Relaxed structures: GaAlN2

One point defect at a time was put into GaAlN2: Ga-on-Al antisite (site 3 of 3); Al-on-Ga antisite (site 1 of 3); Ga interstitial. The perfect cell has 48 atoms. Its lattice was held, and the atoms relaxed.

GaAlN2 (Cm), relaxed in PBE:
{"group": "Cm", "cell": {"a": 16.485, "b": 3.172, "c": 5.139, "beta": 90.01}, "sites": [["Al", "2a", 0.0553, 0.5, 0.497], ["Al", "2a", 0.1101, 0, 0.9974], ["Al", "2a", 0.3901, 0.5, 0.498], ["Ga", "2a", 0.2212, 0, 0.4987], ["Ga", "2a", 0.2776, 0.5, 0.9992], ["Ga", "2a", 0.4457, 0, 0.9992], ["N", "2a", 0.0586, 0.5, 0.8715], ["N", "2a", 0.1076, 0, 0.3714], ["N", "2a", 0.219, 0, 0.8816], ["N", "2a", 0.2807, 0.5, 0.3816], ["N", "2a", 0.3893, 0.5, 0.8689], ["N", "2a", 0.4447, 0, 0.3855]]}

A neutral Ga-on-Al antisite (site 3 of 3) in GaAlN2 (Cm), 48-atom cell, relaxed in PBE:
48
Lattice="0.0002 -6.3445 5.1388 -0.0002 -6.3445 -5.1388 8.2426 1.5861 0.0004" pbc="T T T"
N 0.915 -7.931 -3.162
N 3.613 -6.348 -3.181
N 0.917 -4.758 -3.161
N 6.469 -4.759 -3.228
Ga 4.596 -7.931 -2.575
Al 1.812 -6.346 -2.579
Al 7.334 -6.349 -2.596
Ga 4.591 -4.759 -2.587
Al 1.814 -3.171 -2.58
Al 7.334 -3.168 -2.596
N 1.83 -9.52 -0.677
N 7.279 -9.518 -0.651
N 7.299 -6.388 -0.681
N 1.817 -6.347 -0.674
N 1.826 -3.166 -0.676
N 7.301 -3.129 -0.681
N 7.278 0.002 -0.651
N 4.632 -7.93 -0.608
N 4.584 -4.759 -0.627
N 4.634 -1.585 -0.609
Ga 0.901 -11.103 -0.005
Al 6.427 -11.103 -0.012
Ga 3.667 -9.516 -0.004
Ga 0.9 -7.938 -0.005
Al 6.426 -7.938 -0.012
Ga 3.657 -6.35 -0.004
Ga 0.902 -4.752 -0.005
Ga 6.428 -4.758 -0.008
Ga 3.662 -3.165 -0.004
Ga 0.897 -1.585 -0.005
Al 6.427 -1.579 -0.012
Ga 3.663 -0.002 -0.004
N 6.467 -7.927 1.906
N 6.467 -1.591 1.906
N 3.614 -9.513 1.957
N 0.909 -7.931 1.981
N 3.614 -6.345 1.96
N 0.911 -4.758 1.981
N 6.466 -4.758 1.968
N 3.616 -3.173 1.96
Ga 4.596 -7.93 2.563
Al 7.333 -6.35 2.567
Al 1.81 -6.345 2.558
Ga 4.587 -4.759 2.574
Al 1.814 -3.172 2.558
Al 7.334 -3.166 2.567
N 1.825 -6.345 4.461
N 4.63 -4.759 4.539

A neutral Al-on-Ga antisite (site 1 of 3) in GaAlN2 (Cm), 48-atom cell, relaxed in PBE:
48
Lattice="0.0002 -6.3445 5.1388 -0.0002 -6.3445 -5.1388 8.2426 1.5861 0.0004" pbc="T T T"
N 0.911 -7.927 -3.156
N 3.612 -6.344 -3.174
N 0.911 -4.759 -3.16
N 6.471 -4.755 -3.226
Ga 4.595 -7.931 -2.575
Al 1.809 -6.341 -2.568
Al 7.33 -6.344 -2.583
Ga 4.596 -4.757 -2.576
Al 1.808 -3.175 -2.568
Al 7.336 -3.172 -2.573
N 1.822 -9.515 -0.682
N 7.279 -9.516 -0.667
N 1.802 -6.303 -0.655
N 7.276 -6.345 -0.658
N 1.801 -3.213 -0.655
N 7.274 -0.001 -0.658
N 4.627 -7.928 -0.606
N 4.639 -4.755 -0.609
N 7.327 -3.172 -0.639
N 4.632 -1.593 -0.607
Ga 0.895 -11.103 -0.004
Al 6.429 -11.101 -0.013
Ga 3.662 -9.516 -0.003
Ga 0.897 -7.924 -0.006
Al 6.427 -7.931 -0.012
Ga 3.661 -6.337 -0.005
Al 0.897 -4.758 -0.01
Al 6.436 -4.753 -0.013
Ga 3.659 -3.178 -0.004
Ga 0.896 -1.593 -0.006
Al 6.433 -1.592 -0.013
Ga 3.666 -0.003 -0.003
N 6.469 -7.934 1.913
N 0.911 -4.758 1.921
N 6.47 -4.759 1.909
N 6.468 -1.585 1.91
N 3.611 -9.517 1.965
N 0.912 -7.934 1.983
N 3.617 -6.343 1.961
N 3.616 -3.173 1.961
Al 1.808 -6.339 2.547
Al 1.807 -3.178 2.546
Al 7.338 -3.172 2.544
Ga 4.594 -7.931 2.563
Al 7.33 -6.345 2.556
Ga 4.598 -4.758 2.564
N 1.824 -6.347 4.457
N 4.632 -4.758 4.533

A neutral Ga interstitial in GaAlN2 (Cm), 48-atom cell, spin-polarized, relaxed in PBE:
49
Lattice="0.0002 -6.3445 5.1388 -0.0002 -6.3445 -5.1388 8.2426 1.5861 0.0004" pbc="T T T"
Ga 4.52 -6.336 -4.034
N 0.933 -7.901 -3.158
N 0.971 -4.787 -3.153
N 6.501 -4.702 -3.167
N 3.627 -3.261 -3.197
Al 7.342 -6.343 -2.588
Al 1.843 -3.193 -2.585
Al 7.399 -3.142 -2.559
Al 1.803 -6.348 -2.459
Ga 4.689 -8.101 -2.284
N 3.676 -6.344 -2.336
Ga 4.696 -4.585 -2.28
N 4.684 -1.698 -0.878
N 1.835 -9.537 -0.687
N 7.269 -6.356 -0.681
N 1.846 -3.154 -0.687
N 7.293 -3.132 -0.652
N 7.303 -9.538 -0.624
N 7.304 -0.012 -0.649
N 1.725 -6.342 -0.54
N 4.674 -8.015 -0.367
N 4.69 -4.674 -0.362
Ga 3.659 -6.343 -0.137
Ga 0.918 -11.135 -0.005
Al 6.401 -11.133 -0.022
Ga 3.658 -9.637 -0.002
Ga 0.873 -7.986 -0.008
Al 6.505 -7.952 0.02
Ga 0.878 -4.693 0.003
Al 6.529 -4.738 0.015
Ga 3.661 -3.055 0.002
Ga 0.91 -1.568 -0.017
Al 6.386 -1.557 -0.02
N 0.927 -7.999 1.939
N 6.571 -7.922 1.899
N 6.594 -4.771 1.9
N 0.927 -4.694 1.949
N 3.618 -3.083 1.943
N 3.62 -6.342 1.992
N 6.494 -1.643 1.973
Ga 4.672 -8.002 2.331
Ga 4.68 -4.685 2.323
Al 1.722 -6.347 2.357
Al 7.382 -6.358 2.584
Al 7.393 -3.195 2.605
Al 1.827 -3.147 2.555
N 1.631 -6.349 4.242
Ga 3.552 -6.339 4.26
N 4.699 -4.638 4.253
